Relaxed structures: In2PSb

In In2PSb, every Sb atom was replaced by N or Bi. Each began in the structure of In2PSb, and the atoms and the lattice relaxed within its symmetry.

In2PSb (R3m), relaxed in r2SCAN (VASP):
{"group": "R3m", "cell": {"a": 4.402, "c": 21.676}, "sites": [["In", "3a", 0, 0, 0.0067], ["In", "3a", 0, 0, 0.4926], ["P", "3a", 0, 0, 0.3747], ["Sb", "3a", 0, 0, 0.8761]]}

In2PSb (R3m), relaxed in LAK (VASP):
{"group": "R3m", "cell": {"a": 4.472, "c": 22.062}, "sites": [["In", "3a", 0, 0, 0.5074], ["In", "3a", 0, 0, 0.9936], ["P", "3a", 0, 0, 0.6249], ["Sb", "3a", 0, 0, 0.1241]]}

In2PN (R3m), relaxed in r2SCAN (VASP):
{"group": "R3m", "cell": {"a": 3.841, "c": 19.16}, "sites": [["In", "3a", 0, 0, 0.5101], ["In", "3a", 0, 0, 0.988], ["N", "3a", 0, 0, 0.8747], ["P", "3a", 0, 0, 0.3773]]}

In2PBi (R3m), relaxed in r2SCAN (VASP):
{"group": "R3m", "cell": {"a": 4.457, "c": 22.114}, "sites": [["Bi", "3a", 0, 0, 0.8769], ["In", "3a", 0, 0, 0.0087], ["In", "3a", 0, 0, 0.49], ["P", "3a", 0, 0, 0.3743]]}

In2PBi (R3m), relaxed in LAK (VASP):
{"group": "R3m", "cell": {"a": 4.543, "c": 22.635}, "sites": [["Bi", "3a", 0, 0, 0.8768], ["In", "3a", 0, 0, 0.0086], ["In", "3a", 0, 0, 0.4897], ["P", "3a", 0, 0, 0.3749]]}

In2PBi (R3m), held on the lattice of In2PSb, relaxed in r2SCAN (VASP):
{"group": "R3m", "cell": {"a": 4.402, "c": 21.676}, "sites": [["Bi", "3a", 0, 0, 0.8772], ["In", "3a", 0, 0, 0.0092], ["In", "3a", 0, 0, 0.4901], ["P", "3a", 0, 0, 0.3736]]}

In2PBi (R3m), held on the lattice of In2PSb, relaxed in PBE (VASP):
{"group": "R3m", "cell": {"a": 4.449, "c": 21.906}, "sites": [["Bi", "3a", 0, 0, 0.1227], ["In", "3a", 0, 0, 0.5105], ["In", "3a", 0, 0, 0.9902], ["P", "3a", 0, 0, 0.6266]]}
